Relaxed structures: Fe2Al3

Films of Fe2Al3 with (001) faces were cut to different thicknesses. Each has the bulk's composition, and bare surfaces. The in-plane lattice was held at the bulk's, and all atoms relaxed.

The (001) surface of Fe2Al3 (I4/mmm), 7.1 Å film, spin-polarized, relaxed in PBEsol (our DFT code):
5
Lattice="2.9137 0 0 0 2.9137 0 0 0 18.3544" pbc="T T F"
Al 1.457 1.457 6.525
Fe 0 0 7.713
Al 1.457 1.457 9.177
Fe 0 0 10.642
Al 1.457 1.457 11.83

The (001) surface of Fe2Al3 (I4/mmm), 7.1 Å film, spin-polarized, relaxed in r2SCAN (VASP):
5
Lattice="2.9159 0 0 0 2.9159 0 0 0 18.3544" pbc="T T F"
Al 1.458 1.458 6.536
Fe 0 0 7.711
Al 1.458 1.458 9.177
Fe 0 0 10.644
Al 1.458 1.458 11.818

The (001) surface of Fe2Al3 (I4/mmm), 14.2 Å film, spin-polarized, relaxed in PBEsol (our DFT code):
10
Lattice="2.9137 0 0 0 2.9137 0 0 0 25.4747" pbc="T T F"
Al 1.457 1.457 6.546
Fe 0 0 7.734
Al 1.457 1.457 9.199
Fe 0 0 10.628
Al 1.457 1.457 11.869
Al 0 0 13.606
Fe 1.457 1.457 14.847
Al 0 0 16.275
Fe 1.457 1.457 17.741
Al 0 0 18.929

The (001) surface of Fe2Al3 (I4/mmm), 14.2 Å film, spin-polarized, relaxed in r2SCAN (VASP):
10
Lattice="2.9159 0 0 0 2.9159 0 0 0 25.4747" pbc="T T F"
Al 1.458 1.458 6.563
Fe 0 0 7.733
Al 1.458 1.458 9.212
Fe 0 0 10.635
Al 1.458 1.458 11.875
Al 0 0 13.599
Fe 1.458 1.458 14.839
Al 0 0 16.263
Fe 1.458 1.458 17.741
Al 0 0 18.911

The (001) surface of Fe2Al3 (I4/mmm), 21.4 Å film, spin-polarized, relaxed in PBEsol (our DFT code):
15
Lattice="2.9137 0 0 0 2.9137 0 0 0 32.5951" pbc="T T F"
Al 1.457 1.457 6.548
Fe 0 0 7.736
Al 1.457 1.457 9.201
Fe 0 0 10.63
Al 1.457 1.457 11.871
Al 0 0 13.621
Fe 1.457 1.457 14.864
Al 0 0 16.298
Fe 1.457 1.457 17.731
Al 0 0 18.974
Al 1.457 1.457 20.724
Fe 0 0 21.965
Al 1.457 1.457 23.394
Fe 0 0 24.859
Al 1.457 1.457 26.047
